Crystal record: Ti2Ni6B (Fm-3m)

This crystal was derived from Ti2Co6B (Fm-3m) by replacing Co by Ni.

VASP relaxed the cell in r2SCAN, with PBE PAW potentials (B, Ti_sv, Ni), a 520 eV cutoff, Gaussian smearing of 0.1 eV. A copy was also relaxed with PBEsol (VASP), the machine-learned potential MACE-MPA-0 and WC (GPAW).

Computing times, on virtual CPUs of a shared Intel Xeon server
Method | k-points | One run
r2SCAN (VASP) | 8×8×8 | not given
PBEsol (VASP) | 8×8×8 | not given
WC (GPAW) | 8×8×8 | 2 min on 4 CPUs
TM (VASP) | 8×8×8 | not given
RPA@PBEsol (VASP) | n/a | not given
MACE-MPA-0 | n/a | under 1 s on 1 CPU
PBEsol+DMFT (w2dynamics) | 12×12×12 | not given
One run is the wall time to compute the 9-atom cell from scratch, at fixed geometry with those k-points, plus any analysis of its bands, orbitals and charges, which differs between methods. The RPA's time for a cell covers about twenty starts of its program, on the primitive cell and several k-meshes, which count as one run. DMFT's k-points and times are for primitive cells, which can have fewer atoms, and one run covers its bands and all the iterations of its loop.

A machine-learned potential finds that this structure, once disturbed, distorts and gains at least 80 meV per atom. The properties listed below are for a state with no moment on Ni. Optical values are for the mean permittivity over polarisations, from direct transitions, broadened by 0.1 eV or more, and lack excitons, local fields and phonons. They have a k-mesh of their own (12×12×12), which can leave them a few per cent off. Free electrons have Gaussian fillings of 0.2 eV here, and an assumed damping of 0.1 eV. In tests on known metals, the reflectance of orange or red light was typically 5 points off, but up to 30 in coloured ones such as copper and gold. In tests on known crystals, the index and extinction at 193 nm were typically 0.1 off, and at times 0.6. The density of states is a broadened average over interpolated bands, and can be 20% or more from the value at the Fermi level itself.

{"space_group": "Fm-3m (No. 225)", "abc_angstrom": [7.372, 7.372, 7.372], "angles": [90, 90, 90], "sites": [["B", "4a", 0, 0, 0], ["Ti", "8c", 0.25, 0.25, 0.25], ["Ni", "24e", 0, 0, 0.2632]]}

At 0 K, MACE-MPA-0 finds no imaginary vibration in a supercell of 72 atoms. The RPA's numerical error is about 5 meV per atom in a crystal with a clear gap and 15 in one without, or at times three times that, so it doesn't resolve smaller differences. Its formation energies count from magnetic elements whose own energies can be 0.1 to 0.2 eV per atom off. In RPA@PBEsol (VASP), at the r2SCAN geometry and so with some strain energy, this crystal's formation energy from the elements is −0.283 eV/atom.

Property | r2SCAN | PBEsol | MACE-MPA-0 | WC
Formation energy (eV/atom) | −0.333 | −0.374 | −0.387 | −0.375
Volume per atom (Å³) | 11.13 | 10.99 | 11.27 | 11.06
Reflectance at 589 nm (%) | 58.8 | 61.4 | n/a | n/a
Refractive index at 589 nm | 5.01 | 5.15 | n/a | n/a
Extinction coefficient at 193 nm | 2.06 | 2.07 | n/a | n/a
Bulk modulus (GPa) | n/a | n/a | 187 | n/a
Density of states at E_F (states/eV per atom) | 1.35 | 1.38 | n/a | 1.37

It has no band gap in r2SCAN, and the states at the Fermi level are mainly Ni d and Ti d. Dynamical mean-field theory (PBEsol+DMFT in w2dynamics; U = 8.5 eV and J = 0.93 eV on Ni d; U = 3.7 eV and J = 0.57 eV on Ti d) describes the paramagnet at 600 K. Such results depend on U and J. The paramagnet is a Fermi liquid. It has a mass enhancement of 1.3 and no large unscreened d moment.